Relaxed structures: GeP

One point defect at a time was put into GeP: P-on-Ge antisite; P interstitial; H interstitial. The perfect cell has 32 atoms. Its lattice was held, and the atoms relaxed.

A neutral P-on-Ge antisite in GeP (I4mm), 32-atom cell, relaxed in r2SCAN:
{"group": "I4mm", "cell": {"a": 10.0, "c": 11.447}, "sites": [["Ge", "2a", 0, 0, 0.4988], ["Ge", "4b", 0, 0.5, 0.0006], ["Ge", "8c", 0.2498, 0.2498, 0.9998], ["Ge", "8d", 0, 0.2497, 0.247], ["Ge", "8d", 0, 0.2511, 0.753], ["P", "2a", 0, 0, 0.29], ["P", "2a", 0, 0, 0.805], ["P", "2a", 0, 0, 0], ["P", "4b", 0, 0.5, 0.2921], ["P", "8c", 0.2491, 0.2491, 0.2912], ["P", "8d", 0, 0.2485, 0.0376], ["P", "8d", 0, 0.249, 0.5437]]}

A neutral P-on-Ge antisite in GeP (I4mm), 32-atom cell, relaxed in PBEsol:
{"group": "I4mm", "cell": {"a": 9.962, "c": 11.287}, "sites": [["Ge", "2a", 0, 0, 0.4996], ["Ge", "4b", 0, 0.5, 0.0023], ["Ge", "8c", 0.2499, 0.2499, 0.0014], ["Ge", "8d", 0, 0.2498, 0.2481], ["Ge", "8d", 0, 0.2507, 0.755], ["P", "2a", 0, 0, 0.0027], ["P", "2a", 0, 0, 0.2878], ["P", "2a", 0, 0, 0.8044], ["P", "4b", 0, 0.5, 0.2905], ["P", "8c", 0.2491, 0.2491, 0.2895], ["P", "8d", 0, 0.2471, 0.0356], ["P", "8d", 0, 0.2492, 0.5424]]}

A neutral P interstitial in GeP (I4mm), 32-atom cell, relaxed in r2SCAN:
33
Lattice="0 7.0707 -5.7236 -7.0707 0 5.7236 0 7.0707 5.7236" pbc="T T T"
Ge -1.719 5.278 -2.77
P -1.781 8.712 -0.689
P -1.727 5.264 -0.405
Ge -0.085 10.56 -0.057
Ge -3.535 6.941 -0.028
Ge -0.048 14.051 -0.014
P -0.053 10.552 2.327
P -3.535 3.449 2.417
P -7.066 6.998 2.356
P -3.535 7.031 2.356
P -0.005 6.998 2.356
Ge -1.689 1.622 2.639
Ge -5.266 5.223 2.741
Ge -1.805 5.223 2.741
Ge -5.327 8.793 2.835
Ge -1.743 8.793 2.835
P -3.535 10.579 2.929
Ge -5.352 12.348 2.954
P -3.535 2.904 4.705
P -5.29 1.641 5.034
P -5.361 5.342 5.152
P -1.71 5.342 5.152
P -5.385 8.833 5.221
P -1.686 8.833 5.221
P -5.344 12.334 5.318
Ge -3.535 10.571 5.546
Ge -3.535 7.219 5.565
Ge -6.986 3.489 5.666
Ge -7.023 6.981 5.709
Ge -3.535 4.391 6.406
P -3.535 6.978 7.973
P -7.018 3.481 8.051
Ge -5.382 8.693 8.362

A neutral P interstitial in GeP (I4mm), 32-atom cell, relaxed in PBEsol:
33
Lattice="0 7.0442 -5.6435 -7.0442 0 5.6435 0 7.0442 5.6435" pbc="T T T"
Ge -1.708 5.256 -2.725
P -1.776 8.687 -0.668
P -1.724 5.24 -0.353
Ge -3.522 6.939 -0.05
Ge -0.1 10.518 -0.078
Ge -3.522 11.462 0.741
P -7.036 6.965 2.345
P -3.522 7.011 2.343
P -0.009 6.965 2.345
P -0.051 10.51 2.313
P -3.522 3.428 2.38
Ge -1.693 1.622 2.563
Ge -5.254 5.204 2.641
Ge -1.79 5.204 2.642
Ge -5.309 8.752 2.785
Ge -1.735 8.752 2.785
Ge -5.336 12.3 2.918
P -3.522 10.504 2.957
P -3.522 2.94 4.633
P -5.269 1.643 4.975
P -5.341 5.319 5.054
P -1.703 5.319 5.054
P -5.374 8.8 5.18
P -1.67 8.8 5.18
P -5.321 12.284 5.291
Ge -3.522 7.17 5.439
Ge -3.522 10.519 5.472
Ge -6.944 3.474 5.565
Ge -7.003 6.957 5.607
Ge -0.041 6.957 5.607
P -3.522 6.931 7.869
P -6.993 3.466 7.957
Ge -5.352 8.666 8.207

A neutral H interstitial in GeP (I4mm), 32-atom cell, relaxed in r2SCAN:
{"group": "I4mm", "cell": {"a": 10.0, "c": 11.447}, "sites": [["Ge", "2a", 0, 0, 0.5609], ["Ge", "2a", 0, 0, 0.9963], ["Ge", "4b", 0, 0.5, 0.4972], ["Ge", "8c", 0.248, 0.248, 0.4956], ["Ge", "8d", 0, 0.2512, 0.2421], ["Ge", "8d", 0, 0.2544, 0.7495], ["H", "2a", 0, 0, 0.3851], ["P", "2a", 0, 0, 0.2592], ["P", "2a", 0, 0, 0.7822], ["P", "4b", 0, 0.5, 0.2895], ["P", "8c", 0.2486, 0.2486, 0.2873], ["P", "8d", 0, 0.2519, 0.0345], ["P", "8d", 0, 0.2522, 0.5413]]}

A neutral H interstitial in GeP (I4mm), 32-atom cell, relaxed in PBEsol:
{"group": "I4mm", "cell": {"a": 9.962, "c": 11.287}, "sites": [["Ge", "2a", 0, 0, 0.0002], ["Ge", "2a", 0, 0, 0.5595], ["Ge", "4b", 0, 0.5, 0.4991], ["Ge", "8c", 0.2483, 0.2483, 0.4971], ["Ge", "8d", 0, 0.2517, 0.2438], ["Ge", "8d", 0, 0.2536, 0.7513], ["H", "2a", 0, 0, 0.3861], ["P", "2a", 0, 0, 0.2561], ["P", "2a", 0, 0, 0.7834], ["P", "4b", 0, 0.5, 0.2879], ["P", "8c", 0.2489, 0.2489, 0.2854], ["P", "8d", 0, 0.2518, 0.0327], ["P", "8d", 0, 0.2519, 0.5393]]}
